Relaxed structures: V2CrGaO6

In V2CrGaO6, every V atom was replaced by Mn or Co. Each began in the structure of V2CrGaO6, and the atoms and the lattice relaxed within its symmetry.

V2CrGaO6 (R3), spin-polarized, relaxed in r2SCAN (VASP):
{"group": "R3", "cell": {"a": 5.011, "c": 13.701}, "sites": [["Cr", "3a", 0, 0, 0.4907], ["Ga", "3a", 0, 0, 0.9984], ["O", "9b", 0.0294, 0.3588, 0.0595], ["O", "9b", 0.0296, 0.6707, 0.5601], ["V", "3a", 0, 0, 0.2899], ["V", "3a", 0, 0, 0.7946]]}

Mn2CrGaO6 (R3), spin-polarized, relaxed in r2SCAN (VASP):
{"group": "R3", "cell": {"a": 5.015, "c": 13.667}, "sites": [["Cr", "3a", 0, 0, 0.4876], ["Ga", "3a", 0, 0, 0.001], ["Mn", "3a", 0, 0, 0.2855], ["Mn", "3a", 0, 0, 0.7993], ["O", "9b", 0.0067, 0.3193, 0.3955], ["O", "9b", 0.0471, 0.6826, 0.5575]]}
